PtCuZn3 (C2/c)

The starting structure is a calculated one from the Alexandria database (agm005794452).

How was it computed?
We optimised the atoms and lattice with plane-wave r2SCAN in our DFT code, keeping the symmetry. For comparison we relaxed it with PBEsol (our DFT code) and the machine-learned potential PET-OMat-S.

Computing times, on virtual CPUs of a shared AMD EPYC server
Method | k-points | One run
r2SCAN (our DFT code) | 8×8×8 | 2.7 min on 1 CPU
r2SCAN (VASP) | 8×8×8 | not given
PBEsol (our DFT code) | 8×8×8 | 1.8 min on 1 CPU
r2SCAN+SOC (our DFT code) | 8×8×8 | 3.3 min on 4 CPUs
HSE06 (our DFT code) | 8×8×8 | 3 min on 12 CPUs
HISS (our DFT code) | 8×8×8 | 1.7 min on 12 CPUs
PET-OMat-S | n/a | under 1 s on 1 CPU
One run is the wall time to compute the 10-atom cell from scratch, at fixed geometry with those k-points, plus any analysis of its bands, orbitals and charges, which differs between methods.

The density of states is a broadened average over interpolated bands, and can be 20% or more from the value at the Fermi level itself.

What does the calculation predict?
Property | r2SCAN | PBEsol | PET-OMat-S
Formation energy (eV/atom) | −0.327 | −0.300 | −0.300
Volume per atom (Å³) | 13.49 | 13.31 | 14.01
Bulk modulus (GPa) | n/a | 153 | 124
Density of states at E_F (states/eV per atom) | 0.29 | 0.30 | n/a
Shear modulus (GPa) | n/a | 45 | 34
Debye temperature from elasticity (K) | n/a | 282 | 248
Highest phonon at Γ (cm⁻¹) | n/a | 227 | 211

It has no band gap in r2SCAN. It has none in HSE06 or HISS either.

What is known of its stability?
At 0 K, PBEsol finds no imaginary vibration at the zone centre.

Where are the atoms?
data_PtCuZn3
_symmetry_space_group_name_H-M 'C2/c'
_symmetry_Int_Tables_number 15
_cell_length_a 4.573
_cell_length_b 13.551
_cell_length_c 4.561
_cell_angle_alpha 90
_cell_angle_beta 107.33
_cell_angle_gamma 90
loop_
_atom_site_label
_atom_site_fract_x
_atom_site_fract_y
_atom_site_fract_z
Cu1 0 0.6486 0.25
Zn1 0 0.4491 0.25
Zn2 0 0.2498 0.25
Zn3 0 0.0507 0.25
Pt1 0 0.15 0.75